Relaxed structures: In3Ga2AlP6

The amount of Ge in In3Ga2AlP6 was varied, by putting it in place of one P atom (site 3 of 6) in cells of 36 and 12 atoms. In each cell the atoms and the lattice relaxed.

In3Ga2AlP6 (P3m1), relaxed in LDA (CP2K):
{"group": "P3m1", "cell": {"a": 3.977, "c": 19.538}, "sites": [["Al", "1a", 0, 0, 0.997], ["Ga", "1c", "2/3", "1/3", 0.33], ["Ga", "1c", "2/3", "1/3", 0.8398], ["In", "1a", 0, 0, 0.496], ["In", "1b", "1/3", "2/3", 0.1626], ["In", "1b", "1/3", "2/3", 0.6727], ["P", "1a", 0, 0, 0.3667], ["P", "1a", 0, 0, 0.8769], ["P", "1b", "1/3", "2/3", 0.0331], ["P", "1b", "1/3", "2/3", 0.5442], ["P", "1c", "2/3", "1/3", 0.2105], ["P", "1c", "2/3", "1/3", 0.7205]]}

Ge substituting for P (site 3 of 6) in In3Ga2AlP6 (P3m1), 5.56% Ge, relaxed in PBEsol (VASP):
{"group": "P31m", "cell": {"a": 6.925, "c": 19.813}, "sites": [["Al", "3c", 0, 0.3331, 0.0027], ["Ga", "3c", 0, 0.6645, 0.1589], ["Ga", "3c", 0, 0.6677, 0.6719], ["Ge", "1a", 0, 0, 0.452], ["In", "1a", 0, 0, 0.3231], ["In", "1a", 0, 0, 0.8384], ["In", "2b", "1/3", "2/3", 0.3269], ["In", "2b", "1/3", "2/3", 0.8379], ["In", "3c", 0, 0.3341, 0.5069], ["P", "1a", 0, 0, 0.9666], ["P", "2b", "1/3", "2/3", 0.4556], ["P", "2b", "1/3", "2/3", 0.9666], ["P", "3c", 0, 0.332, 0.1221], ["P", "3c", 0, 0.3354, 0.6352], ["P", "3c", 0, 0.6644, 0.2773], ["P", "3c", 0, 0.6672, 0.7904]]}

Ge substituting for P (site 3 of 6) in In3Ga2AlP6 (P3m1), 5.56% Ge, relaxed in LDA (CP2K):
{"group": "P31m", "cell": {"a": 6.879, "c": 19.679}, "sites": [["Al", "3c", 0, 0.3331, 0.0026], ["Ga", "3c", 0, 0.6646, 0.1589], ["Ga", "3c", 0, 0.6678, 0.6717], ["Ge", "1a", 0, 0, 0.4523], ["In", "1a", 0, 0, 0.3238], ["In", "1a", 0, 0, 0.8384], ["In", "2b", "1/3", "2/3", 0.3269], ["In", "2b", "1/3", "2/3", 0.838], ["In", "3c", 0, 0.3334, 0.5067], ["P", "1a", 0, 0, 0.9668], ["P", "2b", "1/3", "2/3", 0.4556], ["P", "2b", "1/3", "2/3", 0.9668], ["P", "3c", 0, 0.3321, 0.1219], ["P", "3c", 0, 0.3354, 0.6351], ["P", "3c", 0, 0.6648, 0.2773], ["P", "3c", 0, 0.6672, 0.7904]]}

Ge substituting for P (site 3 of 6) in In3Ga2AlP6 (P3m1), 16.7% Ge, relaxed in PBEsol (VASP):
12
Lattice="3.9824 0 0 -1.9912 -3.4489 0 0 0 -20.1952" pbc="T T T"
Al 0 0 -20.151
P 0 0 -17.788
Ga 1.991 -1.15 -17.05
P 1.991 -1.15 -14.708
In 0 -2.299 -13.734
Ge 0 -2.299 -11.109
In 0 0 -9.797
P 0 0 -7.267
Ga 1.991 -1.15 -6.527
P 1.991 -1.15 -4.182
In 0 -2.299 -3.223
P 0 -2.299 -0.683

Ge substituting for P (site 3 of 6) in In3Ga2AlP6 (P3m1), 16.7% Ge, relaxed in r2SCAN (VASP):
12
Lattice="3.9967 0 0 -1.9983 -3.4612 0 0 0 -20.239" pbc="T T T"
Al 0 0 -20.189
P 0 0 -17.827
Ga 1.998 -1.154 -17.082
P 1.998 -1.154 -14.737
In 0 -2.307 -13.763
Ge 0 -2.307 -11.13
In 0 0 -9.829
P 0 0 -7.289
Ga 1.998 -1.154 -6.544
P 1.998 -1.154 -4.193
In 0 -2.307 -3.232
P 0 -2.307 -0.679

Ge substituting for P (site 3 of 6) in In3Ga2AlP6 (P3m1), 16.7% Ge, relaxed in LDA (CP2K):
12
Lattice="3.9558 0 0 -1.9779 -3.4258 0 0 0 -20.0335" pbc="T T T"
Al 0 0 -19.989
P 0 0 -17.645
Ga 1.978 -1.142 -16.909
P 1.978 -1.142 -14.582
In 0 -2.284 -13.61
Ge 0 -2.284 -11.015
In 0 0 -9.732
P 0 0 -7.219
Ga 1.978 -1.142 -6.484
P 1.978 -1.142 -4.154
In 0 -2.284 -3.198
P 0 -2.284 -0.672
